Triclinic GaBrI2 from first principles

The starting structure is a calculated one from the Open Quantum Materials Database.

How was it computed?
We optimised the atoms and lattice with plane-wave HSE06+D3 in VASP, keeping the symmetry. For comparison we relaxed it with r2SCAN+D3(BJ) (our DFT code).

Computing times, on virtual CPUs of a shared AMD EPYC server
Method | k-points | One run
HSE06+D3 (VASP) | 2×2×2 | not given
r2SCAN+D3(BJ) (our DFT code) | 4×4×4 | 92 s on 1 CPU
r2SCAN+D4 (VASP) | 4×4×4 | not given
MS-PBEl (VASP) | 4×4×4 | not given
r2SCANh (VASP) | 2×2×2 | not given
One run is the wall time to compute the 8-atom cell from scratch, at fixed geometry with those k-points, plus any analysis of its bands, orbitals and charges, which differs between methods. Semilocal runs correct the energies, forces and stresses of HSE06+D3 (VASP) for a coarse k-mesh, and a single run's time leaves them out.

Spin-orbit coupling is left out of the properties listed below, though the crystal holds I. The formation energy's elemental references include the Br2 molecule and the I2 molecule. HSE06+D3 (VASP): In tests on layered crystals, this functional mostly had a layer's own lattice within 1%, but put the layers 2 to 3% too far apart. The HSE06+D3 k-mesh is coarse, which can put its gap about 0.1 eV off.

Where are the atoms?
The crystal is triclinic (P-1). Its primitive cell in JSON:
{"lattice_angstrom": [[7.2105, 0.1312, -0.0956], [3.3153, 6.9155, -0.0531], [3.1463, 1.998, 6.8666]], "species": ["Ga", "Ga", "Br", "Br", "I", "I", "I", "I"], "fractional": [[0.029, 0.356, 0.3504], [0.971, 0.644, 0.6496], [0.2593, 0.5833, 0.7476], [0.7407, 0.4167, 0.2524], [0.086, 0.7037, 0.2655], [0.914, 0.2963, 0.7345], [0.3706, 0.0853, 0.2526], [0.6294, 0.9147, 0.7474]]}

What does the calculation predict?
Property | Method and value
Band gap (eV) | HSE06+D3 gives 3.33, r2SCAN+D3(BJ) gives 2.41
Formation energy (eV/atom) | r2SCAN+D3(BJ) gives −0.924
Volume per atom (Å³) | HSE06+D3 gives 42.70, r2SCAN+D3(BJ) gives 39.18

In HSE06+D3 the gap is indirect. Local-orbital LDA in the program SIESTA disagrees on the volume per atom, giving 34.25 Å³. rVV10 in our DFT code disagrees on the band gap, giving 1.56 eV. LDA in the program GPAW has no result, as its relaxation didn't settle in 14 steps.

What is known of its stability?
At 0 K, HSE06+D3 finds no imaginary vibration at the zone centre.